Relaxed structures: Ti4Co7Ge6

In Ti4Co7Ge6, every Ti atom was replaced by V, Zr or Hf. Each began in the structure of Ti4Co7Ge6, and the atoms and the lattice relaxed within its symmetry.

Zr4Co7Ge6 (Im-3m), relaxed in LDA:
{"group": "Im-3m", "cell": {"a": 7.716}, "sites": [["Co", "2a", 0, 0, 0], ["Co", "12d", 0, 0.25, 0.5], ["Ge", "12e", 0, 0, 0.3188], ["Zr", "8c", 0.25, 0.25, 0.25]]}

Hf4Co7Ge6 (Im-3m), relaxed in LDA:
{"group": "Im-3m", "cell": {"a": 7.675}, "sites": [["Co", "2a", 0, 0, 0], ["Co", "12d", 0, 0.25, 0.5], ["Ge", "12e", 0, 0, 0.3177], ["Hf", "8c", 0.25, 0.25, 0.25]]}

V4Co7Ge6 (Im-3m), held on the lattice of Ti4Co7Ge6, spin-polarized, relaxed in LDA:
{"group": "Im-3m", "cell": {"a": 7.488}, "sites": [["Co", "2a", 0, 0, 0], ["Co", "12d", 0, 0.25, 0.5], ["Ge", "12e", 0, 0, 0.3104], ["V", "8c", 0.25, 0.25, 0.25]]}
